Relaxed structures: CoNiCuAl2

In CoNiCuAl2 at 3 GPa, every Co atom was replaced by Ru, Rh or Ir. Each began in the structure of CoNiCuAl2, and the atoms and the lattice relaxed at 3 GPa within its symmetry.

RuNiCuAl2 (P3m1), at 3 GPa, relaxed in r2SCAN (VASP):
{"group": "P3m1", "cell": {"a": 3.954, "c": 5.043}, "sites": [["Al", "1a", 0, 0, 0.1375], ["Al", "1c", "2/3", "1/3", 0.5889], ["Cu", "1b", "1/3", "2/3", 0.8486], ["Ni", "1c", "2/3", "1/3", 0.0731], ["Ru", "1b", "1/3", "2/3", 0.3519]]}

RuNiCuAl2 (P3m1), at 3 GPa, relaxed in PBEsol (VASP):
{"group": "P3m1", "cell": {"a": 3.946, "c": 5.029}, "sites": [["Al", "1a", 0, 0, 0.1317], ["Al", "1c", "2/3", "1/3", 0.592], ["Cu", "1b", "1/3", "2/3", 0.8474], ["Ni", "1c", "2/3", "1/3", 0.0783], ["Ru", "1b", "1/3", "2/3", 0.3506]]}

RhNiCuAl2 (P3m1), at 3 GPa, relaxed in r2SCAN (VASP):
{"group": "P3m1", "cell": {"a": 3.963, "c": 5.017}, "sites": [["Al", "1a", 0, 0, 0.1487], ["Al", "1c", "2/3", "1/3", 0.5819], ["Cu", "1b", "1/3", "2/3", 0.8513], ["Ni", "1c", "2/3", "1/3", 0.0638], ["Rh", "1b", "1/3", "2/3", 0.3543]]}

IrNiCuAl2 (P3m1), at 3 GPa, relaxed in r2SCAN (VASP):
{"group": "P3m1", "cell": {"a": 3.975, "c": 5.038}, "sites": [["Al", "1a", 0, 0, 0.1483], ["Al", "1c", "2/3", "1/3", 0.5846], ["Cu", "1b", "1/3", "2/3", 0.8468], ["Ir", "1b", "1/3", "2/3", 0.3526], ["Ni", "1c", "2/3", "1/3", 0.0678]]}

IrNiCuAl2 (P3m1), at 3 GPa, relaxed in PBEsol (VASP):
{"group": "P3m1", "cell": {"a": 3.966, "c": 5.023}, "sites": [["Al", "1a", 0, 0, 0.1403], ["Al", "1c", "2/3", "1/3", 0.5883], ["Cu", "1b", "1/3", "2/3", 0.8465], ["Ir", "1b", "1/3", "2/3", 0.3521], ["Ni", "1c", "2/3", "1/3", 0.0728]]}
